Relaxed structures: ZrMoPt4Si6

One point defect at a time was put into ZrMoPt4Si6: Pt vacancy (site 1 of 4); Pt interstitial. The perfect cell has 24 atoms. Its lattice was held, and the atoms relaxed.

A neutral Pt vacancy (site 1 of 4) in ZrMoPt4Si6 (Pm), 24-atom cell, relaxed in PBEsol (VASP):
23
Lattice="-5.5032 3.5502 -0.0056 5.5032 3.5502 0.0056 -0.0096 -3.5502 -9.3528" pbc="T T T"
Pt -2.821 1.798 -9.005
Pt 2.682 1.753 -8.999
Si -4.668 0 -8.201
Si 0.848 0 -8.227
Si -1.079 -1.792 -7.265
Si -1.079 1.792 -7.265
Pt -2.762 0 -6.744
Pt 2.736 0 -6.732
Mo -0.011 0 -5.742
Mo -0.014 3.55 -5.707
Si -3.741 1.787 -5.427
Si 1.763 1.763 -5.421
Si -0.728 1.75 -4.071
Si 4.775 1.801 -4.066
Zr 2.773 3.55 -3.774
Zr -2.77 3.55 -3.736
Pt -0.019 3.55 -2.587
Si -3.767 1.705 -1.934
Si 1.737 1.845 -1.928
Si -1.949 3.55 -1.067
Si 3.695 3.55 -1.144
Pt -0.069 1.727 -0.294
Pt -0.069 5.374 -0.294

A neutral Pt interstitial in ZrMoPt4Si6 (Pm), 24-atom cell, relaxed in PBEsol (VASP):
25
Lattice="-5.5032 3.5502 -0.0056 5.5032 3.5502 0.0056 -0.0096 -3.5502 -9.3528" pbc="T T T"
Pt -2.859 1.778 -9.012
Pt 2.644 1.772 -9.007
Si 1.273 0 -8.467
Pt -0.93 0 -8.388
Si -4.662 0 -8.13
Si -1.116 -1.928 -7.129
Si -1.116 1.928 -7.129
Pt -2.866 0 -6.59
Pt 2.704 0 -6.643
Mo -0.062 0 -5.652
Mo -0.019 3.55 -5.651
Si -3.813 1.797 -5.343
Si 1.69 1.753 -5.338
Si -0.817 1.778 -4.067
Si 4.686 1.772 -4.061
Zr -2.771 3.55 -3.737
Zr 2.706 3.55 -3.721
Pt 0 0 -2.745
Pt -0.015 3.55 -2.622
Si -3.773 1.775 -1.992
Si 1.73 1.776 -1.987
Si -1.961 3.55 -1.21
Si 3.572 3.55 -1.154
Pt -0.053 1.455 -0.433
Pt -0.053 5.646 -0.433
